Relaxed structures: Mg12PSe11

A second P atom was put on Se sites at different distances from the first, in P-doped MgSe. All runs used one cell of 24 atoms, in which the atoms and the lattice relaxed.

Mg12PSe11 (R3m), spin-polarized, relaxed in r2SCAN:
{"group": "R3m", "cell": {"a": 8.388, "c": 31.036}, "sites": [["Mg", "3a", 0, 0, 0.0553], ["Mg", "3a", 0, 0, 0.2779], ["Mg", "3a", 0, 0, 0.4991], ["Mg", "9b", 0.1667, 0.3334, 0.833], ["Mg", "9b", 0.1671, 0.3342, 0.3889], ["Mg", "9b", 0.1689, 0.3379, 0.6103], ["P", "3a", 0, 0, 0.9744], ["Se", "3a", 0, 0, 0.1947], ["Se", "3a", 0, 0, 0.4161], ["Se", "9b", 0.0007, 0.5004, 0.194], ["Se", "9b", 0.0009, 0.5004, 0.4169], ["Se", "9b", 0.167, 0.3339, 0.3055]]}

Mg12PSe11 (R3m), spin-polarized, relaxed in PBEsol:
{"group": "R3m", "cell": {"a": 8.379, "c": 30.902}, "sites": [["Mg", "3a", 0, 0, 0.5007], ["Mg", "3a", 0, 0, 0.7219], ["Mg", "3a", 0, 0, 0.9451], ["Mg", "9b", 0.0003, 0.5001, 0.5002], ["Mg", "9b", 0.0007, 0.5003, 0.9444], ["Mg", "9b", 0.0056, 0.5028, 0.7227], ["P", "3a", 0, 0, 0.0263], ["Se", "3a", 0, 0, 0.5839], ["Se", "3a", 0, 0, 0.8053], ["Se", "9b", 0.0006, 0.5003, 0.0279], ["Se", "9b", 0.1669, 0.3337, 0.9166], ["Se", "9b", 0.1669, 0.3338, 0.1393]]}

Mg12PSe11 (R3m), spin-polarized, relaxed in r2SCAN+rVV10:
{"group": "R3m", "cell": {"a": 8.358, "c": 30.94}, "sites": [["Mg", "3a", 0, 0, 0.0554], ["Mg", "3a", 0, 0, 0.278], ["Mg", "3a", 0, 0, 0.499], ["Mg", "9b", 0.1667, 0.3334, 0.8331], ["Mg", "9b", 0.1671, 0.3343, 0.3889], ["Mg", "9b", 0.1691, 0.3382, 0.6102], ["P", "3a", 0, 0, 0.9745], ["Se", "3a", 0, 0, 0.1948], ["Se", "3a", 0, 0, 0.416], ["Se", "9b", 0.0008, 0.5004, 0.194], ["Se", "9b", 0.0009, 0.5005, 0.417], ["Se", "9b", 0.1671, 0.3341, 0.3054]]}

Mg6PSe5 (Cm), close pair, relaxed in r2SCAN:
{"group": "Cm", "cell": {"a": 14.461, "b": 8.608, "c": 10.493, "beta": 111.38}, "sites": [["Mg", "2a", 0.0033, 0.5, 0.9807], ["Mg", "2a", 0.2314, 0.5, 0.6815], ["Mg", "2a", 0.2317, 0, 0.6549], ["Mg", "2a", 0.3974, 0.5, 0.2884], ["Mg", "2a", 0.4442, 0, 0.3297], ["Mg", "2a", 0.4976, 0.5, 0.0262], ["Mg", "4b", 0.1817, 0.2476, 0.3493], ["Mg", "4b", 0.2435, 0.2357, 0.9973], ["Mg", "4b", 0.4821, 0.269, 0.6359], ["P", "2a", 0.0447, 0, 0.5271], ["P", "2a", 0.0804, 0, 0.3261], ["Se", "2a", 0.0397, 0.5, 0.5905], ["Se", "2a", 0.0875, 0.5, 0.2434], ["Se", "2a", 0.307, 0.5, 0.9463], ["Se", "2a", 0.3129, 0, 0.916], ["Se", "4b", 0.0535, 0.231, 0.9106], ["Se", "4b", 0.2957, 0.2613, 0.6002], ["Se", "4b", 0.3229, 0.23, 0.2559]]}

Mg6PSe5 (Cm), close pair, relaxed in PBEsol:
{"group": "Cm", "cell": {"a": 14.423, "b": 8.674, "c": 10.282, "beta": 111.61}, "sites": [["Mg", "2a", 0.0521, 0.5, 0.6747], ["Mg", "2a", 0.1071, 0, 0.7316], ["Mg", "2a", 0.2714, 0.5, 0.3419], ["Mg", "2a", 0.2715, 0, 0.3141], ["Mg", "2a", 0.493, 0, 0.0277], ["Mg", "2a", 0.4991, 0.5, 0.9705], ["Mg", "4b", 0.0236, 0.2289, 0.3763], ["Mg", "4b", 0.2559, 0.2677, 0.9997], ["Mg", "4b", 0.319, 0.2532, 0.6489], ["P", "2a", 0.42, 0.5, 0.6781], ["P", "2a", 0.4574, 0.5, 0.4779], ["Se", "2a", 0.182, 0.5, 0.0765], ["Se", "2a", 0.1912, 0, 0.0416], ["Se", "2a", 0.4072, 0, 0.759], ["Se", "2a", 0.4625, 0, 0.4064], ["Se", "4b", 0.1733, 0.2717, 0.7348], ["Se", "4b", 0.2064, 0.2388, 0.392], ["Se", "4b", 0.4464, 0.2721, 0.0937]]}

Mg6PSe5 (Cm), close pair, relaxed in r2SCAN+rVV10:
{"group": "Cm", "cell": {"a": 14.398, "b": 8.611, "c": 10.402, "beta": 111.37}, "sites": [["Mg", "2a", 0.0009, 0, 0.9706], ["Mg", "2a", 0.0543, 0.5, 0.6706], ["Mg", "2a", 0.1048, 0, 0.7185], ["Mg", "2a", 0.2693, 0, 0.3163], ["Mg", "2a", 0.2694, 0.5, 0.3451], ["Mg", "2a", 0.4954, 0, 0.0221], ["Mg", "4b", 0.0193, 0.2301, 0.3665], ["Mg", "4b", 0.2563, 0.2658, 0.0024], ["Mg", "4b", 0.3184, 0.2524, 0.6507], ["P", "2a", 0.4199, 0.5, 0.676], ["P", "2a", 0.4566, 0.5, 0.475], ["Se", "2a", 0.1857, 0.5, 0.0829], ["Se", "2a", 0.1924, 0, 0.0494], ["Se", "2a", 0.4109, 0, 0.7575], ["Se", "2a", 0.4609, 0, 0.4076], ["Se", "4b", 0.176, 0.2713, 0.7421], ["Se", "4b", 0.2051, 0.2384, 0.3978], ["Se", "4b", 0.4465, 0.2705, 0.0902]]}

Mg6PSe5 (R3m), far pair, spin-polarized, relaxed in r2SCAN:
{"group": "R3m", "cell": {"a": 8.35, "c": 31.231}, "sites": [["Mg", "3a", 0, 0, 0.5551], ["Mg", "3a", 0, 0, 0.7774], ["Mg", "3a", 0, 0, 0.9991], ["Mg", "9b", 0.0003, 0.5001, 0.9997], ["Mg", "9b", 0.0041, 0.502, 0.5546], ["Mg", "9b", 0.1696, 0.3392, 0.1102], ["P", "3a", 0, 0, 0.4746], ["P", "3a", 0, 0, 0.9184], ["Se", "3a", 0, 0, 0.6947], ["Se", "9b", 0.0011, 0.5006, 0.9171], ["Se", "9b", 0.1669, 0.3338, 0.0279], ["Se", "9b", 0.1669, 0.3339, 0.8053]]}

Mg6PSe5 (R3m), far pair, spin-polarized, relaxed in PBEsol:
{"group": "R3m", "cell": {"a": 8.328, "c": 31.183}, "sites": [["Mg", "3a", 0, 0, 0.5551], ["Mg", "3a", 0, 0, 0.7774], ["Mg", "3a", 0, 0, 0.9988], ["Mg", "9b", 0.0002, 0.5001, 0.9996], ["Mg", "9b", 0.0054, 0.5027, 0.5546], ["Mg", "9b", 0.1701, 0.3403, 0.1103], ["P", "3a", 0, 0, 0.4746], ["P", "3a", 0, 0, 0.9183], ["Se", "3a", 0, 0, 0.6947], ["Se", "9b", 0.0013, 0.5007, 0.9171], ["Se", "9b", 0.1668, 0.3337, 0.028], ["Se", "9b", 0.1671, 0.3342, 0.8053]]}

Mg6PSe5 (R3m), far pair, spin-polarized, relaxed in r2SCAN+rVV10:
{"group": "R3m", "cell": {"a": 8.319, "c": 31.154}, "sites": [["Mg", "3a", 0, 0, 0.0552], ["Mg", "3a", 0, 0, 0.2773], ["Mg", "3a", 0, 0, 0.4992], ["Mg", "9b", 0.0003, 0.5002, 0.4996], ["Mg", "9b", 0.0042, 0.5021, 0.0545], ["Mg", "9b", 0.1697, 0.3395, 0.6102], ["P", "3a", 0, 0, 0.4185], ["P", "3a", 0, 0, 0.9746], ["Se", "3a", 0, 0, 0.1947], ["Se", "9b", 0.0013, 0.5006, 0.4171], ["Se", "9b", 0.1669, 0.3338, 0.528], ["Se", "9b", 0.167, 0.334, 0.3052]]}
